Computed properties of FeHgO (C2/m)

The starting structure is a calculated one from the Alexandria database (agm001007477).

Method
VASP relaxed the cell in PBEsol, with PBE PAW potentials (O, Fe, Hg), a 520 eV cutoff, Gaussian smearing of 0.1 eV. That geometry also served for the hybrid HSE06 (VASP).

Computing times, on virtual CPUs of a shared Intel Xeon server
Method | k-points | One run
PBEsol (VASP) | 11×6×8 | 2.4 min on 8 CPUs
HSE06 (VASP) | 6×3×5 | 76 min on 16 CPUs
One run is the wall time to compute the 6-atom cell from scratch, at fixed geometry with those k-points, plus any analysis of its bands, orbitals and charges, which differs between methods.

The density of states is a broadened average over interpolated bands, and can be 20% or more from the value at the Fermi level itself. The spins were started parallel.

Structure
Monoclinic, C2/m (No. 12), with a = 8.786 Å, b = 3.603 Å, c = 6.188 Å, β = 102.9°
O 4i (0.360, 0, 0.579)
Fe 4i (0.125, 0, 0.447)
Hg 4i (0.872, 0, 0.106)

Properties
Method | Formation energy (eV/atom) | Spin moment per atom (μB) | Volume per atom (Å³) | Density of states at E_F (states/eV per atom)
PBEsol | −0.487 | 0.98 | 15.91 | 0.60
HSE06 | n/a | 1.27 | n/a | n/a

It has no band gap in PBEsol, and the states at the Fermi level are mainly Fe d. r2SCAN-L in the program VASP has no result, as it failed a test of convergence. r2SCAN in the program VASP has no result, as it relaxes the crystal to another structure.